Relaxed structures: TiTa2NbC4

A uniaxial stress strained TiTa2NbC4 along [100]. Positive strain is tensile. Indices refer to the conventional cell of the ordered crystal (C2/m). The atoms and the rest of the lattice relaxed, so that the only stress is the imposed one.

TiTa2NbC4 (C2/m), relaxed in PBEsol (GPAW):
{"group": "C2/m", "cell": {"a": 10.338, "b": 3.123, "c": 5.404, "beta": 100.06}, "sites": [["C", "4i", 0.1235, 0, 0.3777], ["C", "4i", 0.1251, 0.5, 0.8716], ["Nb", "2a", 0, 0, 0], ["Ta", "4i", 0.2491, 0, 0.7478], ["Ti", "2d", 0, 0.5, 0.5]]}

TiTa2NbC4 (C2/m), -1% uniaxial strain along [100], relaxed in r2SCAN (VASP):
{"group": "C2/m", "cell": {"a": 10.306, "b": 3.151, "c": 5.45, "beta": 99.97}, "sites": [["C", "4i", 0.1241, 0, 0.3781], ["C", "4i", 0.1257, 0.5, 0.8716], ["Nb", "2a", 0, 0, 0], ["Ta", "4i", 0.2486, 0, 0.7473], ["Ti", "2d", 0, 0.5, 0.5]]}

TiTa2NbC4 (C2/m), -1% uniaxial strain along [100], relaxed in PBEsol (GPAW):
{"group": "C2/m", "cell": {"a": 10.235, "b": 3.132, "c": 5.414, "beta": 99.97}, "sites": [["C", "4i", 0.1234, 0, 0.3778], ["C", "4i", 0.1251, 0.5, 0.8716], ["Nb", "2a", 0, 0, 0], ["Ta", "4i", 0.2492, 0, 0.7477], ["Ti", "2d", 0, 0.5, 0.5]]}

TiTa2NbC4 (C2/m), +1% uniaxial strain along [100], relaxed in r2SCAN (VASP):
{"group": "C2/m", "cell": {"a": 10.514, "b": 3.135, "c": 5.431, "beta": 100.17}, "sites": [["C", "4i", 0.1243, 0, 0.3778], ["C", "4i", 0.1258, 0.5, 0.8716], ["Nb", "2a", 0, 0, 0], ["Ta", "4i", 0.2485, 0, 0.7476], ["Ti", "2d", 0, 0.5, 0.5]]}

TiTa2NbC4 (C2/m), +1% uniaxial strain along [100], relaxed in PBEsol (GPAW):
{"group": "C2/m", "cell": {"a": 10.441, "b": 3.114, "c": 5.395, "beta": 100.15}, "sites": [["C", "4i", 0.1237, 0, 0.3776], ["C", "4i", 0.1251, 0.5, 0.8716], ["Nb", "2a", 0, 0, 0], ["Ta", "4i", 0.2491, 0, 0.748], ["Ti", "2d", 0, 0.5, 0.5]]}

TiTa2NbC4 (C2/m), +2% uniaxial strain along [100], relaxed in r2SCAN (VASP):
{"group": "C2/m", "cell": {"a": 10.618, "b": 3.127, "c": 5.423, "beta": 100.28}, "sites": [["C", "4i", 0.1244, 0, 0.3777], ["C", "4i", 0.1258, 0.5, 0.8716], ["Nb", "2a", 0, 0, 0], ["Ta", "4i", 0.2484, 0, 0.7477], ["Ti", "2d", 0, 0.5, 0.5]]}

TiTa2NbC4 (C2/m), +2% uniaxial strain along [100], relaxed in PBEsol (GPAW):
{"group": "C2/m", "cell": {"a": 10.545, "b": 3.105, "c": 5.386, "beta": 100.25}, "sites": [["C", "4i", 0.1238, 0, 0.3775], ["C", "4i", 0.1251, 0.5, 0.8716], ["Nb", "2a", 0, 0, 0], ["Ta", "4i", 0.249, 0, 0.7481], ["Ti", "2d", 0, 0.5, 0.5]]}

TiTa2NbC4 (C2/m), +2% uniaxial strain along [100], other dimensions held, relaxed in r2SCAN (VASP):
{"group": "C2/m", "cell": {"a": 10.618, "b": 3.143, "c": 5.443, "beta": 100.26}, "sites": [["C", "4i", 0.1246, 0, 0.3776], ["C", "4i", 0.1259, 0.5, 0.8718], ["Nb", "2a", 0, 0, 0], ["Ta", "4i", 0.2483, 0, 0.7476], ["Ti", "2d", 0, 0.5, 0.5]]}

TiTa2NbC4 (C2/m), +2% uniaxial strain along [100], other dimensions held, relaxed in PBEsol (GPAW):
{"group": "C2/m", "cell": {"a": 10.545, "b": 3.123, "c": 5.408, "beta": 100.25}, "sites": [["C", "4i", 0.1239, 0, 0.3774], ["C", "4i", 0.1252, 0.5, 0.8717], ["Nb", "2a", 0, 0, 0], ["Ta", "4i", 0.2489, 0, 0.748], ["Ti", "2d", 0, 0.5, 0.5]]}
